Relaxed structures: CoAl5

Films of CoAl5 with (10-10) faces were cut to different thicknesses. Each has the bulk's composition, and bare surfaces. The in-plane lattice was held at the bulk's, and all atoms relaxed.

CoAl5 (P-3m1), spin-polarized, relaxed in r2SCAN:
{"group": "P-3m1", "cell": {"a": 2.789, "c": 13.043}, "sites": [["Al", "1b", 0, 0, 0.5], ["Al", "2d", "1/3", "2/3", 0.1415], ["Al", "2d", "1/3", "2/3", 0.6786], ["Co", "1a", 0, 0, 0]]}

The (10-10) surface of CoAl5 (P-3m1), 4.9 Å film, spin-polarized, relaxed in r2SCAN:
12
Lattice="2.7893 0 0 0 13.0434 0 0 0 17.0448" pbc="T T F"
Al 0 8.41 6.292
Al 0 10.906 7.095
Al 1.395 6.321 7.28
Al 0 1.658 7.359
Co 1.395 12.765 7.561
Al 0 4.183 8.245
Al 1.395 8.861 8.799
Co 0 0.279 9.484
Al 1.395 11.386 9.685
Al 0 6.723 9.764
Al 1.395 2.138 9.95
Al 1.395 4.634 10.753

The (10-10) surface of CoAl5 (P-3m1), 4.9 Å film, spin-polarized, relaxed in PBEsol:
12
Lattice="2.8023 0 0 0 12.996 0 0 0 17.0448" pbc="T T F"
Al 0 8.376 6.29
Al 0 10.926 6.955
Al 1.401 6.284 7.284
Al 0 1.596 7.418
Co 1.401 12.699 7.553
Al 0 4.129 8.262
Al 1.401 8.867 8.783
Co 0 0.297 9.492
Al 1.401 11.4 9.626
Al 0 6.712 9.761
Al 1.401 2.07 10.09
Al 1.401 4.62 10.755

The (10-10) surface of CoAl5 (P-3m1), 7.3 Å film, spin-polarized, relaxed in r2SCAN:
18
Lattice="2.7893 0 0 0 13.0434 0 0 0 19.4717" pbc="T T F"
Al 0 8.357 6.175
Al 0 10.827 7.246
Al 0 1.558 7.28
Al 1.395 6.248 7.306
Co 1.395 12.699 7.822
Al 0 4.086 8.314
Al 1.395 8.671 8.66
Co 0 0 9.736
Al 1.395 1.965 9.672
Al 0 6.522 9.736
Al 1.395 11.078 9.8
Al 1.395 4.373 10.812
Al 0 8.957 11.158
Co 1.395 0.344 11.65
Al 0 2.216 12.226
Al 1.395 6.795 12.165
Al 0 11.486 12.192
Al 0 4.687 13.297

The (10-10) surface of CoAl5 (P-3m1), 7.3 Å film, spin-polarized, relaxed in PBEsol:
18
Lattice="2.8023 0 0 0 12.996 0 0 0 19.4717" pbc="T T F"
Al 0 8.185 6.083
Al 0 10.715 6.996
Al 1.401 6.104 7.294
Al 0 1.356 7.469
Co 1.401 12.471 7.722
Al 0 3.978 8.402
Al 1.401 8.598 8.56
Al 1.401 11.066 9.629
Co 0 0 9.736
Al 0 6.498 9.736
Al 1.401 1.93 9.843
Al 1.401 4.398 10.912
Al 0 9.018 11.069
Co 1.401 0.525 11.75
Al 0 11.64 12.003
Al 1.401 6.892 12.178
Al 0 2.281 12.475
Al 0 4.811 13.389

The (10-10) surface of CoAl5 (P-3m1), 9.7 Å film, spin-polarized, relaxed in r2SCAN:
24
Lattice="2.7893 0 0 0 13.0434 0 0 0 21.8986" pbc="T T F"
Al 0 8.331 6.222
Al 0 1.328 7.132
Al 1.395 6.165 7.251
Al 0 10.826 7.383
Co 1.395 12.656 8.052
Al 0 3.925 8.157
Al 1.395 8.595 8.668
Al 1.395 1.831 9.493
Al 0 6.397 9.719
Al 1.395 10.97 9.968
Co 0 12.957 10
Al 1.395 4.236 10.755
Al 0 8.807 11.144
Co 1.395 0.087 11.898
Al 0 2.074 11.931
Al 1.395 6.646 12.18
Al 0 11.213 12.405
Al 0 4.448 13.231
Al 1.395 9.118 13.741
Co 0 0.387 13.847
Al 1.395 2.217 14.515
Al 0 6.878 14.648
Al 1.395 11.716 14.767
Al 1.395 4.712 15.677

The (10-10) surface of CoAl5 (P-3m1), 9.7 Å film, spin-polarized, relaxed in PBEsol:
24
Lattice="2.8023 0 0 0 12.996 0 0 0 21.8986" pbc="T T F"
Al 0 8.191 6.163
Al 0 1.197 7.198
Al 1.401 6.02 7.247
Al 0 10.742 7.201
Co 1.401 12.486 7.994
Al 0 3.783 8.221
Al 1.401 8.503 8.59
Al 1.401 1.653 9.598
Al 0 6.347 9.715
Al 1.401 10.877 9.838
Co 0 12.781 10.015
Al 1.401 4.19 10.787
Al 0 8.806 11.112
Co 1.401 0.215 11.883
Al 0 2.119 12.06
Al 1.401 6.649 12.183
Al 0 11.343 12.3
Al 0 4.494 13.309
Al 1.401 9.214 13.678
Co 0 0.51 13.904
Al 1.401 2.254 14.697
Al 0 6.976 14.651
Al 1.401 11.799 14.701
Al 1.401 4.805 15.735
